Relaxed structures: Cs2PtCl6

In Cs2PtCl6, every Cs atom was replaced by K or Rb. Each began in the structure of Cs2PtCl6, and the atoms and the lattice relaxed within its symmetry.

K2PtCl6 (Fm-3m), relaxed in r2SCAN (VASP):
{"group": "Fm-3m", "cell": {"a": 9.776}, "sites": [["Cl", "24e", 0, 0, 0.2383], ["K", "8c", 0.25, 0.25, 0.25], ["Pt", "4a", 0, 0, 0]]}

Rb2PtCl6 (Fm-3m), held on the lattice of Cs2PtCl6, relaxed in r2SCAN (VASP):
{"group": "Fm-3m", "cell": {"a": 10.315}, "sites": [["Cl", "24e", 0, 0, 0.2269], ["Pt", "4a", 0, 0, 0], ["Rb", "8c", 0.25, 0.25, 0.25]]}
